Relaxed structures: InAlPBi

Biaxial strain was applied to InAlPBi in the (0001) plane. Positive strain is tensile. Indices refer to the conventional cell of the ordered crystal (R3m). The atoms and the rest of the lattice relaxed, so that the only stress is the imposed one.

InAlPBi (R3m), -1.5% biaxial strain in the (0001) plane, relaxed in PBEsol (VASP):
{"group": "R3m", "cell": {"a": 4.257, "c": 21.268}, "sites": [["Al", "3a", 0, 0, 0.0099], ["Bi", "3a", 0, 0, 0.6275], ["In", "3a", 0, 0, 0.4919], ["P", "3a", 0, 0, 0.1208]]}

InAlPBi (R3m), -3% biaxial strain in the (0001) plane, relaxed in PBEsol (VASP):
{"group": "R3m", "cell": {"a": 4.193, "c": 21.474}, "sites": [["Al", "3a", 0, 0, 0.9895], ["Bi", "3a", 0, 0, 0.3734], ["In", "3a", 0, 0, 0.5074], ["P", "3a", 0, 0, 0.8797]]}

InAlPBi (R3m), -4.5% biaxial strain in the (0001) plane, relaxed in PBEsol (VASP):
{"group": "R3m", "cell": {"a": 4.128, "c": 21.701}, "sites": [["Al", "3a", 0, 0, 0.0113], ["Bi", "3a", 0, 0, 0.6257], ["In", "3a", 0, 0, 0.4933], ["P", "3a", 0, 0, 0.1197]]}

InAlPBi (R3m), -4.5% biaxial strain in the (0001) plane, other dimensions held, relaxed in PBEsol (VASP):
{"group": "R3m", "cell": {"a": 4.128, "c": 21.085}, "sites": [["Al", "3a", 0, 0, 0.0105], ["Bi", "3a", 0, 0, 0.6263], ["In", "3a", 0, 0, 0.4926], ["P", "3a", 0, 0, 0.1206]]}
